Relaxed structures: PbCdTe2

In PbCdTe2, one Te atom in 14 was replaced by Sb or I. All runs used one cell of 28 atoms, in which the atoms and the lattice relaxed.

Sb substituting for Te in PbCdTe2 (R-3m), 1 in 14, relaxed in PBE (VASP):
{"group": "R3", "cell": {"a": 11.86, "c": 21.893}, "sites": [["Cd", "3a", 0, 0, 0.5714], ["Cd", "9b", 0.0484, 0.2393, 0.2382], ["Cd", "9b", 0.1433, 0.711, 0.5709], ["Pb", "3a", 0, 0, 0.0711], ["Pb", "9b", 0.0445, 0.2305, 0.7404], ["Pb", "9b", 0.1441, 0.7162, 0.0712], ["Sb", "3a", 0, 0, 0.8358], ["Te", "3a", 0, 0, 0.3119], ["Te", "9b", 0.0444, 0.2364, 0.4941], ["Te", "9b", 0.0446, 0.2425, 0.9835], ["Te", "9b", 0.1392, 0.7098, 0.3121], ["Te", "9b", 0.1444, 0.7151, 0.8262]]}

I substituting for Te in PbCdTe2 (R-3m), 1 in 14, relaxed in PBE (VASP):
{"group": "R3", "cell": {"a": 11.929, "c": 22.012}, "sites": [["Cd", "3a", 0, 0, 0.8582], ["Cd", "9b", 0.0552, 0.7982, 0.5199], ["Cd", "9b", 0.1428, 0.4302, 0.8571], ["I", "3a", 0, 0, 0.6041], ["Pb", "3a", 0, 0, 0.3571], ["Pb", "9b", 0.0443, 0.8083, 0.0241], ["Pb", "9b", 0.135, 0.4131, 0.3594], ["Te", "3a", 0, 0, 0.1133], ["Te", "9b", 0.0476, 0.8075, 0.2656], ["Te", "9b", 0.0538, 0.8163, 0.7788], ["Te", "9b", 0.1431, 0.428, 0.6014], ["Te", "9b", 0.1467, 0.4344, 0.1161]]}
